Computed properties of HgGeTe (Pmn21)

HgGeTe was derived from HgGeSe (Pmn21) by replacing Se by Te.

PBEsol: plane-wave DFT (VASP), gave the structure
PET-OMAD-S: machine-learned potential, relaxed for itself
r2SCAN: meta-GGA DFT (GPAW), relaxed for itself

Computing times, on virtual CPUs of a shared Intel Xeon server
Method | k-points | One run
PBEsol (VASP) | 10×5×7 | not given
TASK (GPAW) | 10×5×7 | 7.8 min on 4 CPUs
r2SCAN (GPAW) | 10×5×7 | 2.5 min on 8 CPUs
HSE06 (VASP) | 5×3×4 | not given
PET-OMAD-S | n/a | under 1 s on 1 CPU
One run is the wall time to compute the 6-atom cell from scratch, at fixed geometry with those k-points, plus any analysis of its bands, orbitals and charges, which differs between methods.

A machine-learned potential finds that this structure, once disturbed, distorts and gains at least 19 meV per atom.

data_HgGeTe
_symmetry_space_group_name_H-M 'Pmn21'
_symmetry_Int_Tables_number 31
_cell_length_a 4.117
_cell_length_b 7.014
_cell_length_c 5.905
_cell_angle_alpha 90
_cell_angle_beta 90
_cell_angle_gamma 90
loop_
_atom_site_label
_atom_site_fract_x
_atom_site_fract_y
_atom_site_fract_z
Ge1 0 0.6274 0.507
Te1 0 0.6421 0.0314
Hg1 0 0.0807 0.0101

Hg has 2 Ge at 2.90 and 1 Te at 3.08 Å.

Method | Formation energy (eV/atom) | Volume per atom (Å³) | Highest TO phonon at Γ (cm⁻¹)
PBEsol | 0.020 | 28.42 | 155
PET-OMAD-S | 0.005 | 28.02 | 159
r2SCAN | 0.031 | 31.15 | n/a

It has no band gap in PBEsol. The hybrid PBE0 in the program VASP has no result, as it ends with partly filled bands, in which exact exchange at long range can trap a run.

At 0 K, PBEsol finds a vibration that is very soft or unstable.